Crystal record: CaLaAg2Pb2 (P-3m1)

This crystal was derived from CaLaCu2Ge2 (P-3m1) by replacing Ge by Pb, then replacing Cu by Ag.

How was it computed?
The DFT code relaxed the cell in r2SCAN, with the DFT code's soft PAW datasets, plane waves to 500 eV, Gaussian smearing of 0.1 eV. A copy was also relaxed with the hybrid HSE06 and PBEsol.

Computing times, on virtual CPUs of a shared AMD EPYC server
Method | k-points | One run
r2SCAN | 10×10×5 | 55 s on 1 CPU
PBEsol | 10×10×5 | 37 s on 1 CPU
r2SCAN (second run) | 10×10×5 | 39 s on 1 CPU
HSE06 | 8×8×4 | 37 s on 6 CPUs
HISS | 8×8×4 | 40 s on 6 CPUs
One run is the wall time to compute the 6-atom cell from scratch, at fixed geometry with those k-points, plus any analysis of its bands, orbitals and charges, which differs between methods.

A machine-learned potential finds that this structure, once disturbed, distorts and gains at least 11 meV per atom. HSE06 tends to make a metal's bands too wide and its moments too large, so a GGA is often nearer to measurement. The density of states is a broadened average over interpolated bands, and can be 20% or more from the value at the Fermi level itself.

Where are the atoms?
data_CaLaAg2Pb2
_symmetry_space_group_name_H-M 'P-3m1'
_symmetry_Int_Tables_number 164
_cell_length_a 4.883
_cell_length_b 4.883
_cell_length_c 7.739
_cell_angle_alpha 90
_cell_angle_beta 90
_cell_angle_gamma 120
loop_
_atom_site_label
_atom_site_fract_x
_atom_site_fract_y
_atom_site_fract_z
Ca1 0 0 0
Ag1 0.3333 0.6667 0.2107
Pb1 0.6667 0.3333 0.2564
La1 0 0 0.5

What does the calculation predict?
Formation energy (eV/atom): r2SCAN gives −0.528, HSE06 gives −0.525, PBEsol gives −0.456
Volume per atom (Å³): r2SCAN gives 26.64, HSE06 gives 26.85, PBEsol gives 25.53
Bulk modulus (GPa): PBEsol gives 56
Density of states at E_F (states/eV per atom): r2SCAN gives 0.40, HSE06 gives 0.33, PBEsol gives 0.40
Shear modulus (GPa): PBEsol gives 34
Debye temperature from elasticity (K): PBEsol gives 220

It has no band gap in r2SCAN, and the states at the Fermi level are mainly Pb p and La d. It has none in HSE06 or HISS either.

What is known of its stability?
At 0 K, PBEsol finds a vibration that is very soft or unstable.